Relaxed structures: BeO

One point defect at a time was put into BeO: Be vacancy; O vacancy; O interstitial. The perfect cell has 36 atoms. Its lattice was held, and the atoms relaxed.

A neutral Be vacancy in BeO (P63mc), 36-atom cell, spin-polarized, relaxed in PBEsol (VASP):
{"group": "R3m", "cell": {"a": 8.088, "c": 13.133}, "sites": [["Be", "3a", 0, 0, 0.4439], ["Be", "3a", 0, 0, 0.7786], ["Be", "9b", 0.1101, 0.5551, 0.6126], ["Be", "9b", 0.1108, 0.5554, 0.9444], ["Be", "9b", 0.1111, 0.2221, 0.6114], ["Be", "18c", 0.0023, 0.3336, 0.7768], ["O", "3a", 0, 0, 0.3173], ["O", "3a", 0, 0, 0.6523], ["O", "3a", 0, 0, 0.9737], ["O", "9b", 0.0872, 0.5436, 0.8222], ["O", "9b", 0.1104, 0.5552, 0.4849], ["O", "9b", 0.1108, 0.2216, 0.4854], ["O", "18c", 0, 0.3339, 0.3191]]}

A neutral O vacancy in BeO (P63mc), 36-atom cell, relaxed in PBEsol (VASP):
{"group": "R3m", "cell": {"a": 8.088, "c": 13.133}, "sites": [["Be", "3a", 0, 0, 0.1072], ["Be", "3a", 0, 0, 0.4444], ["Be", "3a", 0, 0, 0.7791], ["Be", "9b", 0.1082, 0.2163, 0.946], ["Be", "9b", 0.1107, 0.2213, 0.2774], ["Be", "9b", 0.1109, 0.5555, 0.2778], ["Be", "18c", 0.0001, 0.3337, 0.4445], ["O", "3a", 0, 0, 0.3184], ["O", "3a", 0, 0, 0.6523], ["O", "9b", 0.1106, 0.2212, 0.151], ["O", "9b", 0.1109, 0.2218, 0.8195], ["O", "9b", 0.1111, 0.2222, 0.4851], ["O", "18c", 0.0008, 0.334, 0.6518]]}

A neutral O interstitial in BeO (P63mc), 36-atom cell, relaxed in PBEsol (VASP):
37
Lattice="-4.0439 4.3777 -2.3348 0 -4.3777 -4.6695 -4.0439 -4.3777 2.3348" pbc="T T T"
Be -4.028 -2.176 -5.457
O -4.051 0.427 -5.547
Be -6.705 -4.387 -3.892
Be -4.036 -4.361 -3.887
Be -1.356 -4.421 -3.947
O -6.781 -1.672 -3.864
O -4.065 -1.64 -3.904
O -1.389 -1.645 -3.944
Be -4.078 0.045 -3.911
Be -5.389 -6.553 -3.106
Be -2.652 -6.51 -3.088
O -2.685 -3.855 -3.107
O -5.379 -3.828 -3.098
Be -5.392 -2.176 -3.095
Be -2.721 -2.186 -3.128
O -5.482 0.427 -3.07
O -2.704 0.562 -3.118
O -0.417 -2.155 -1.797
Be -5.403 -4.373 -1.555
O -2.762 -1.645 -1.566
Be -2.7 0.005 -1.567
O -5.388 2.705 -1.606
Be -2.749 -4.421 -1.536
O -5.312 -1.656 -1.532
Be -5.375 -0.009 -1.526
O -2.635 2.721 -1.5
O -7.627 -1.2 -1.291
Be -4.115 -6.703 -0.969
O -4.065 -3.816 -0.778
Be -4.036 -2.176 -0.779
O -4.024 0.55 -0.774
O -1.358 0.562 -0.797
Be -1.549 -2.325 -0.744
Be -6.562 -2.176 -0.676
O -6.645 0.653 -0.723
Be -3.984 -4.119 0.813
O -4.023 -1.652 0.79
